Crystal record: AgSnSb (P3m1)

This crystal was derived from AuSnSb (P3m1) by replacing Au by Ag.

We optimised the atoms and lattice with plane-wave PBEsol in VASP, keeping the symmetry. We then ran the hybrid HSE06 (VASP) on the result.

Computing times, on virtual CPUs of a shared AMD EPYC server
Method | k-points | One run
PBEsol (VASP) | 11×11×8 | 42 s on 1 CPU
HSE06 (VASP) | 10×10×6 | 5.9 min on 16 CPUs
RPA@r2SCAN (VASP) | n/a | 38 min on 16 CPUs
One run is the wall time to compute the 3-atom cell from scratch, at fixed geometry with those k-points, plus any analysis of its bands, orbitals and charges, which differs between methods. HSE06 (VASP) takes its exact exchange from every second k-point along each axis. The RPA's time for a cell covers about twenty starts of its program, on the primitive cell and several k-meshes, which count as one run.

PBEsol: This metal's shear constants change too much with the k-mesh or smearing to give. The Fermi velocity is from interpolated bands, which at times puts it 10 to 20% too low. HSE06 tends to make a metal's bands too wide and its moments too large, so a GGA is often nearer to measurement. The density of states is a broadened average over interpolated bands, and can be 20% or more from the value at the Fermi level itself.

{"space_group": "P3m1 (No. 156)", "abc_angstrom": [3.857, 3.857, 5.62], "angles": [90, 90, 120], "sites": [["Sn", "1b", 0.3333, 0.6667, 0.3195], ["Sb", "1c", 0.6667, 0.3333, 0.6906], ["Ag", "1a", 0, 0, 0.0036]]}

At 0 K, PBEsol finds no imaginary vibration at the zone centre. In PBEsol it is unstable against its elements. The RPA's numerical error is about 5 meV per atom in a crystal with a clear gap and 15 in one without, or at times three times that, so it doesn't resolve smaller differences. In RPA@r2SCAN (VASP), at the PBEsol geometry and so with some strain energy, this crystal's formation energy from the elements is 0.154 eV/atom.

Property | PBEsol | HSE06
Formation energy (eV/atom) | 0.076 | n/a
Volume per atom (Å³) | 24.14 | n/a
Bulk modulus (GPa) | 67 | n/a
Density of states at E_F (states/eV per atom) | 0.47 | 0.38
Highest phonon at Γ (cm⁻¹) | 134 | n/a
Mean Fermi velocity (10⁵ m/s) | 10.0 | 12.0

It has no band gap in PBEsol. It has none in HSE06 either. r2SCAN in the program VASP has no result, as it relaxes the crystal to another structure. r2SCAN-L in the program VASP has no result, as it relaxes the crystal to another structure.